Relaxed structures: Al4As3Sb

Biaxial strain was applied to Al4As3Sb in the (010) plane. Positive strain is tensile. Indices refer to the conventional cell of the ordered crystal (Cm). On the cubic axes of the simpler crystal in which As and Sb aren't told apart, (010) is of the type {110}. The atoms and the rest of the lattice relaxed, so that the only stress is the imposed one.

Al4As3Sb (Cm), relaxed in PBE (VASP):
{"group": "Cm", "cell": {"a": 13.73, "b": 4.144, "c": 7.173, "beta": 100.06}, "sites": [["Al", "2a", 0.0107, 0, 0.0035], ["Al", "2a", 0.2439, 0, 0.7316], ["Al", "2a", 0.2479, 0.5, 0.2644], ["Al", "2a", 0.4974, 0, 0.5002], ["As", "2a", 0.06, 0, 0.6817], ["As", "2a", 0.0643, 0.5, 0.1941], ["As", "2a", 0.3124, 0, 0.4361], ["Sb", "2a", 0.3134, 0.5, 0.9384]]}

Al4As3Sb (Cm), -0.5% biaxial strain in the (010) plane, relaxed in PBE (VASP):
{"group": "Cm", "cell": {"a": 13.661, "b": 4.156, "c": 7.137, "beta": 100.06}, "sites": [["Al", "2a", 0.0025, 0.5, 0.4995], ["Al", "2a", 0.252, 0, 0.735], ["Al", "2a", 0.256, 0.5, 0.268], ["Al", "2a", 0.489, 0.5, 0.996], ["As", "2a", 0.1877, 0.5, 0.5645], ["As", "2a", 0.4359, 0, 0.8063], ["As", "2a", 0.4402, 0.5, 0.3187], ["Sb", "2a", 0.1867, 0, 0.062]]}

Al4As3Sb (Cm), +0.5% biaxial strain in the (010) plane, relaxed in PBE (VASP):
{"group": "Cm", "cell": {"a": 13.799, "b": 4.132, "c": 7.209, "beta": 100.06}, "sites": [["Al", "2a", 0.0105, 0, 0.0031], ["Al", "2a", 0.2438, 0, 0.7312], ["Al", "2a", 0.2477, 0.5, 0.2639], ["Al", "2a", 0.4973, 0, 0.4998], ["As", "2a", 0.0602, 0, 0.6822], ["As", "2a", 0.0644, 0.5, 0.1943], ["As", "2a", 0.3125, 0, 0.4366], ["Sb", "2a", 0.3135, 0.5, 0.9388]]}

Al4As3Sb (Cm), +1% biaxial strain in the (010) plane, relaxed in PBE (VASP):
{"group": "Cm", "cell": {"a": 13.867, "b": 4.121, "c": 7.245, "beta": 100.06}, "sites": [["Al", "2a", 0.0102, 0, 0.0028], ["Al", "2a", 0.2438, 0, 0.7309], ["Al", "2a", 0.2476, 0.5, 0.2634], ["Al", "2a", 0.4973, 0, 0.4995], ["As", "2a", 0.0604, 0, 0.6826], ["As", "2a", 0.0645, 0.5, 0.1946], ["As", "2a", 0.3126, 0, 0.4371], ["Sb", "2a", 0.3136, 0.5, 0.9391]]}

Al4As3Sb (Cm), +1% biaxial strain in the (010) plane, other dimensions held, relaxed in PBE (VASP):
{"group": "Cm", "cell": {"a": 13.867, "b": 4.144, "c": 7.245, "beta": 100.06}, "sites": [["Al", "2a", 0.0103, 0, 0.003], ["Al", "2a", 0.2439, 0, 0.7313], ["Al", "2a", 0.2477, 0.5, 0.2637], ["Al", "2a", 0.4973, 0, 0.4998], ["As", "2a", 0.0603, 0, 0.6823], ["As", "2a", 0.0645, 0.5, 0.1943], ["As", "2a", 0.3125, 0, 0.4368], ["Sb", "2a", 0.3135, 0.5, 0.9388]]}
